Relaxed structures: Hf10In3Sb3

In Hf10In3Sb3, one In atom in 6 was replaced by Zn, Ga or Sn. All runs used one cell of 32 atoms, in which the atoms and the lattice relaxed.

Hf10In3Sb3 (P-62m), relaxed in HSE06:
{"group": "P-62m", "cell": {"a": 8.4, "c": 5.71}, "sites": [["Hf", "3f", 0, 0.2475, 0], ["Hf", "3g", 0, 0.7573, 0.5], ["Hf", "4h", "1/3", "2/3", 0.2492], ["In", "3f", 0, 0.6083, 0], ["Sb", "3g", 0, 0.3942, 0.5]]}

Zn substituting for In in Hf10In3Sb3 (P-62m), 1 in 6, relaxed in r2SCAN:
{"group": "Amm2", "cell": {"a": 11.388, "b": 14.452, "c": 8.377}, "sites": [["Hf", "2a", 0, 0, 0.262], ["Hf", "2b", 0.5, 0, 0.2489], ["Hf", "4c", 0.2437, 0, 0.7549], ["Hf", "4d", 0, 0.118, 0.8685], ["Hf", "4e", 0.5, 0.1229, 0.8782], ["Hf", "8f", 0.1228, 0.1624, 0.5015], ["Hf", "8f", 0.251, 0.1199, 0.1194], ["Hf", "8f", 0.3752, 0.1669, 0.5013], ["In", "2b", 0.5, 0, 0.6099], ["In", "4d", 0, 0.1949, 0.1917], ["In", "4e", 0.5, 0.1959, 0.1974], ["Sb", "4c", 0.2511, 0, 0.3938], ["Sb", "8f", 0.2485, 0.1981, 0.8033], ["Zn", "2a", 0, 0, 0.6087]]}

Zn substituting for In in Hf10In3Sb3 (P-62m), 1 in 6, relaxed in PBEsol:
{"group": "Amm2", "cell": {"a": 11.29, "b": 14.343, "c": 8.315}, "sites": [["Hf", "2a", 0, 0, 0.2614], ["Hf", "2b", 0.5, 0, 0.248], ["Hf", "4c", 0.2435, 0, 0.7552], ["Hf", "4d", 0, 0.1176, 0.8691], ["Hf", "4e", 0.5, 0.1225, 0.8787], ["Hf", "8f", 0.1227, 0.1624, 0.5016], ["Hf", "8f", 0.2509, 0.1195, 0.1189], ["Hf", "8f", 0.3751, 0.167, 0.5014], ["In", "2b", 0.5, 0, 0.6093], ["In", "4d", 0, 0.1953, 0.1921], ["In", "4e", 0.5, 0.1963, 0.1978], ["Sb", "4c", 0.2513, 0, 0.394], ["Sb", "8f", 0.2484, 0.1984, 0.803], ["Zn", "2a", 0, 0, 0.6079]]}

Zn substituting for In in Hf10In3Sb3 (P-62m), 1 in 6, relaxed in HSE06:
{"group": "Amm2", "cell": {"a": 11.416, "b": 14.467, "c": 8.376}, "sites": [["Hf", "2a", 0, 0, 0.2609], ["Hf", "2b", 0.5, 0, 0.2494], ["Hf", "4c", 0.2448, 0, 0.755], ["Hf", "4d", 0, 0.1187, 0.8688], ["Hf", "4e", 0.5, 0.1234, 0.8774], ["Hf", "8f", 0.1231, 0.1629, 0.5012], ["Hf", "8f", 0.251, 0.1206, 0.1203], ["Hf", "8f", 0.3752, 0.1669, 0.501], ["In", "2b", 0.5, 0, 0.6094], ["In", "4d", 0, 0.1952, 0.1922], ["In", "4e", 0.5, 0.196, 0.1971], ["Sb", "4c", 0.2505, 0, 0.394], ["Sb", "8f", 0.2487, 0.1979, 0.8033], ["Zn", "2a", 0, 0, 0.608]]}

Ga substituting for In in Hf10In3Sb3 (P-62m), 1 in 6, relaxed in r2SCAN:
{"group": "Amm2", "cell": {"a": 11.378, "b": 14.447, "c": 8.388}, "sites": [["Ga", "2a", 0, 0, 0.6099], ["Hf", "2a", 0, 0, 0.2631], ["Hf", "2b", 0.5, 0, 0.249], ["Hf", "4c", 0.2431, 0, 0.7538], ["Hf", "4d", 0, 0.1191, 0.8695], ["Hf", "4e", 0.5, 0.1225, 0.8784], ["Hf", "8f", 0.1229, 0.1629, 0.5016], ["Hf", "8f", 0.2501, 0.1198, 0.1189], ["Hf", "8f", 0.3751, 0.1669, 0.5012], ["In", "2b", 0.5, 0, 0.6102], ["In", "4d", 0, 0.1948, 0.1923], ["In", "4e", 0.5, 0.1959, 0.1972], ["Sb", "4c", 0.2517, 0, 0.3931], ["Sb", "8f", 0.2489, 0.1982, 0.8031]]}

Ga substituting for In in Hf10In3Sb3 (P-62m), 1 in 6, relaxed in PBEsol:
{"group": "Amm2", "cell": {"a": 11.281, "b": 14.332, "c": 8.331}, "sites": [["Ga", "2a", 0, 0, 0.609], ["Hf", "2a", 0, 0, 0.263], ["Hf", "2b", 0.5, 0, 0.249], ["Hf", "4c", 0.243, 0, 0.7542], ["Hf", "4d", 0, 0.1185, 0.8701], ["Hf", "4e", 0.5, 0.1221, 0.8792], ["Hf", "8f", 0.1229, 0.1629, 0.5016], ["Hf", "8f", 0.2502, 0.1192, 0.1181], ["Hf", "8f", 0.3751, 0.167, 0.5012], ["In", "2b", 0.5, 0, 0.6099], ["In", "4d", 0, 0.1952, 0.1927], ["In", "4e", 0.5, 0.1963, 0.1978], ["Sb", "4c", 0.2518, 0, 0.3935], ["Sb", "8f", 0.2488, 0.1986, 0.8027]]}

Ga substituting for In in Hf10In3Sb3 (P-62m), 1 in 6, relaxed in HSE06:
{"group": "Amm2", "cell": {"a": 11.402, "b": 14.467, "c": 8.383}, "sites": [["Ga", "2a", 0, 0, 0.6091], ["Hf", "2a", 0, 0, 0.2619], ["Hf", "2b", 0.5, 0, 0.2491], ["Hf", "4c", 0.2439, 0, 0.7535], ["Hf", "4d", 0, 0.1197, 0.8693], ["Hf", "4e", 0.5, 0.123, 0.8775], ["Hf", "8f", 0.1232, 0.1631, 0.5015], ["Hf", "8f", 0.25, 0.1207, 0.1201], ["Hf", "8f", 0.375, 0.1668, 0.501], ["In", "2b", 0.5, 0, 0.6094], ["In", "4d", 0, 0.1951, 0.1927], ["In", "4e", 0.5, 0.196, 0.197], ["Sb", "4c", 0.2514, 0, 0.3933], ["Sb", "8f", 0.2491, 0.198, 0.8033]]}

Sn substituting for In in Hf10In3Sb3 (P-62m), 1 in 6, relaxed in r2SCAN:
{"group": "Amm2", "cell": {"a": 11.385, "b": 14.536, "c": 8.407}, "sites": [["Hf", "2a", 0, 0, 0.2491], ["Hf", "2b", 0.5, 0, 0.2464], ["Hf", "4c", 0.2492, 0, 0.7567], ["Hf", "4d", 0, 0.1242, 0.8779], ["Hf", "4e", 0.5, 0.123, 0.8768], ["Hf", "8f", 0.1245, 0.1662, 0.5003], ["Hf", "8f", 0.249, 0.1208, 0.1201], ["Hf", "8f", 0.3754, 0.1667, 0.5001], ["In", "2b", 0.5, 0, 0.6086], ["In", "4d", 0, 0.1959, 0.1962], ["In", "4e", 0.5, 0.1957, 0.1956], ["Sb", "4c", 0.2516, 0, 0.3929], ["Sb", "8f", 0.2501, 0.1974, 0.8028], ["Sn", "2a", 0, 0, 0.6111]]}

Sn substituting for In in Hf10In3Sb3 (P-62m), 1 in 6, relaxed in PBEsol:
{"group": "Amm2", "cell": {"a": 11.289, "b": 14.419, "c": 8.349}, "sites": [["Hf", "2a", 0, 0, 0.2489], ["Hf", "2b", 0.5, 0, 0.2464], ["Hf", "4c", 0.2493, 0, 0.757], ["Hf", "4d", 0, 0.1236, 0.8785], ["Hf", "4e", 0.5, 0.1225, 0.8775], ["Hf", "8f", 0.1245, 0.1663, 0.5001], ["Hf", "8f", 0.2491, 0.1203, 0.1195], ["Hf", "8f", 0.3755, 0.1668, 0.5], ["In", "2b", 0.5, 0, 0.6081], ["In", "4d", 0, 0.1963, 0.1966], ["In", "4e", 0.5, 0.1961, 0.1961], ["Sb", "4c", 0.2515, 0, 0.3933], ["Sb", "8f", 0.2501, 0.1977, 0.8024], ["Sn", "2a", 0, 0, 0.6103]]}

Sn substituting for In in Hf10In3Sb3 (P-62m), 1 in 6, relaxed in HSE06:
{"group": "Amm2", "cell": {"a": 11.407, "b": 14.548, "c": 8.404}, "sites": [["Hf", "2a", 0, 0, 0.2487], ["Hf", "2b", 0.5, 0, 0.247], ["Hf", "4c", 0.249, 0, 0.7556], ["Hf", "4d", 0, 0.1246, 0.8771], ["Hf", "4e", 0.5, 0.1236, 0.8762], ["Hf", "8f", 0.1246, 0.1661, 0.5004], ["Hf", "8f", 0.249, 0.1216, 0.121], ["Hf", "8f", 0.3753, 0.1667, 0.5001], ["In", "2b", 0.5, 0, 0.6083], ["In", "4d", 0, 0.196, 0.1962], ["In", "4e", 0.5, 0.1958, 0.1957], ["Sb", "4c", 0.2516, 0, 0.3928], ["Sb", "8f", 0.2501, 0.1973, 0.803], ["Sn", "2a", 0, 0, 0.6103]]}
